Relaxed structures: Si3C2Ge

Hydrostatic pressure was applied to Si3C2Ge. The atoms and the lattice relaxed at each pressure.

Si3C2Ge (P3m1), unstable to distortion according to a learned potential, relaxed in PBE (VASP) (doubtful: the k-mesh, or the interpolation on it, may be too coarse):
{"group": "P3m1", "cell": {"a": 3.073, "c": 19.486}, "sites": [["C", "1a", 0, 0, 0.8565], ["C", "1b", "1/3", "2/3", 0.7266], ["C", "1b", "1/3", "2/3", 0.9864], ["C", "1c", "2/3", "1/3", 0.5964], ["Ge", "1a", 0, 0, 0.4369], ["Ge", "1c", "2/3", "1/3", 0.1906], ["Si", "1a", 0, 0, 0.5644], ["Si", "1a", 0, 0, 0.9544], ["Si", "1b", "1/3", "2/3", 0.0847], ["Si", "1b", "1/3", "2/3", 0.8242], ["Si", "1c", "2/3", "1/3", 0.331], ["Si", "1c", "2/3", "1/3", 0.6943]]}

Si3C2Ge (P3m1), unstable to distortion according to a learned potential, relaxed in SCAN (VASP) (doubtful: the k-mesh, or the interpolation on it, may be too coarse):
{"group": "P3m1", "cell": {"a": 3.05, "c": 19.374}, "sites": [["C", "1a", 0, 0, 0.8564], ["C", "1b", "1/3", "2/3", 0.7267], ["C", "1b", "1/3", "2/3", 0.9861], ["C", "1c", "2/3", "1/3", 0.5966], ["Ge", "1a", 0, 0, 0.4372], ["Ge", "1c", "2/3", "1/3", 0.19], ["Si", "1a", 0, 0, 0.5645], ["Si", "1a", 0, 0, 0.9542], ["Si", "1b", "1/3", "2/3", 0.0844], ["Si", "1b", "1/3", "2/3", 0.8242], ["Si", "1c", "2/3", "1/3", 0.3315], ["Si", "1c", "2/3", "1/3", 0.6945]]}

Si3C2Ge (P3m1), at 1.5 GPa, relaxed in PBEsol (Quantum ESPRESSO) (doubtful: the k-mesh, or the interpolation on it, may be too coarse):
{"group": "P3m1", "cell": {"a": 3.051, "c": 19.075}, "sites": [["C", "1a", 0, 0, 0.8569], ["C", "1b", "1/3", "2/3", 0.7252], ["C", "1b", "1/3", "2/3", 0.9887], ["C", "1c", "2/3", "1/3", 0.5932], ["Ge", "1a", 0, 0, 0.4329], ["Ge", "1c", "2/3", "1/3", 0.1948], ["Si", "1a", 0, 0, 0.5608], ["Si", "1a", 0, 0, 0.9562], ["Si", "1b", "1/3", "2/3", 0.0883], ["Si", "1b", "1/3", "2/3", 0.8242], ["Si", "1c", "2/3", "1/3", 0.3325], ["Si", "1c", "2/3", "1/3", 0.6925]]}

Si3C2Ge (P3m1), at 1.5 GPa, relaxed in PBE (VASP) (doubtful: the k-mesh, or the interpolation on it, may be too coarse):
{"group": "P3m1", "cell": {"a": 3.075, "c": 19.23}, "sites": [["C", "1a", 0, 0, 0.8565], ["C", "1b", "1/3", "2/3", 0.7253], ["C", "1b", "1/3", "2/3", 0.9878], ["C", "1c", "2/3", "1/3", 0.5938], ["Ge", "1a", 0, 0, 0.4335], ["Ge", "1c", "2/3", "1/3", 0.194], ["Si", "1a", 0, 0, 0.5616], ["Si", "1a", 0, 0, 0.9556], ["Si", "1b", "1/3", "2/3", 0.0872], ["Si", "1b", "1/3", "2/3", 0.824], ["Si", "1c", "2/3", "1/3", 0.334], ["Si", "1c", "2/3", "1/3", 0.6928]]}

Si3C2Ge (P3m1), at 1.5 GPa, relaxed in SCAN (VASP) (doubtful: the k-mesh, or the interpolation on it, may be too coarse):
{"group": "P3m1", "cell": {"a": 3.04, "c": 19.295}, "sites": [["C", "1a", 0, 0, 0.8565], ["C", "1b", "1/3", "2/3", 0.7267], ["C", "1b", "1/3", "2/3", 0.9865], ["C", "1c", "2/3", "1/3", 0.5963], ["Ge", "1a", 0, 0, 0.4367], ["Ge", "1c", "2/3", "1/3", 0.1907], ["Si", "1a", 0, 0, 0.564], ["Si", "1a", 0, 0, 0.9545], ["Si", "1b", "1/3", "2/3", 0.0848], ["Si", "1b", "1/3", "2/3", 0.8243], ["Si", "1c", "2/3", "1/3", 0.331], ["Si", "1c", "2/3", "1/3", 0.6943]]}

Si3C2Ge (P3m1), at 6 GPa, relaxed in PBEsol (Quantum ESPRESSO) (doubtful: the k-mesh, or the interpolation on it, may be too coarse):
{"group": "P3m1", "cell": {"a": 3.01, "c": 19.036}, "sites": [["C", "1a", 0, 0, 0.8574], ["C", "1b", "1/3", "2/3", 0.726], ["C", "1b", "1/3", "2/3", 0.989], ["C", "1c", "2/3", "1/3", 0.5942], ["Ge", "1a", 0, 0, 0.4346], ["Ge", "1c", "2/3", "1/3", 0.1937], ["Si", "1a", 0, 0, 0.5615], ["Si", "1a", 0, 0, 0.9561], ["Si", "1b", "1/3", "2/3", 0.0878], ["Si", "1b", "1/3", "2/3", 0.8243], ["Si", "1c", "2/3", "1/3", 0.3289], ["Si", "1c", "2/3", "1/3", 0.6929]]}

Si3C2Ge (P3m1), at 6 GPa, relaxed in PBE (VASP) (doubtful: the k-mesh, or the interpolation on it, may be too coarse):
{"group": "P3m1", "cell": {"a": 3.031, "c": 19.177}, "sites": [["C", "1a", 0, 0, 0.8571], ["C", "1b", "1/3", "2/3", 0.7261], ["C", "1b", "1/3", "2/3", 0.9881], ["C", "1c", "2/3", "1/3", 0.5948], ["Ge", "1a", 0, 0, 0.4353], ["Ge", "1c", "2/3", "1/3", 0.193], ["Si", "1a", 0, 0, 0.5623], ["Si", "1a", 0, 0, 0.9556], ["Si", "1b", "1/3", "2/3", 0.0869], ["Si", "1b", "1/3", "2/3", 0.8243], ["Si", "1c", "2/3", "1/3", 0.3294], ["Si", "1c", "2/3", "1/3", 0.6933]]}

Si3C2Ge (P3m1), at 6 GPa, relaxed in SCAN (VASP) (doubtful: the k-mesh, or the interpolation on it, may be too coarse):
{"group": "P3m1", "cell": {"a": 3.011, "c": 19.093}, "sites": [["C", "1a", 0, 0, 0.8569], ["C", "1b", "1/3", "2/3", 0.7265], ["C", "1b", "1/3", "2/3", 0.9874], ["C", "1c", "2/3", "1/3", 0.5956], ["Ge", "1a", 0, 0, 0.4358], ["Ge", "1c", "2/3", "1/3", 0.1921], ["Si", "1a", 0, 0, 0.5629], ["Si", "1a", 0, 0, 0.955], ["Si", "1b", "1/3", "2/3", 0.0859], ["Si", "1b", "1/3", "2/3", 0.8244], ["Si", "1c", "2/3", "1/3", 0.3297], ["Si", "1c", "2/3", "1/3", 0.694]]}
